Relaxed structures: HfN

One point defect at a time was put into HfN: N vacancy; Hf vacancy. The perfect cell has 32 atoms. Its lattice was held, and the atoms relaxed.

A neutral N vacancy in HfN (Fm-3m), 32-atom cell, relaxed in PBEsol (GPAW):
{"group": "Im-3m", "cell": {"a": 9.014}, "sites": [["Hf", "8c", 0.25, 0.25, 0.25], ["Hf", "12d", 0, 0.25, 0.5], ["Hf", "12e", 0, 0, 0.2501], ["N", "6b", 0, 0, 0.5], ["N", "24h", 0, 0.2517, 0.2517]]}

A neutral Hf vacancy in HfN (Fm-3m), 32-atom cell, relaxed in PBEsol (GPAW):
{"group": "Im-3m", "cell": {"a": 9.014}, "sites": [["Hf", "6b", 0, 0, 0.5], ["Hf", "24h", 0, 0.2461, 0.2461], ["N", "8c", 0.25, 0.25, 0.25], ["N", "12d", 0, 0.25, 0.5], ["N", "12e", 0, 0, 0.2554]]}
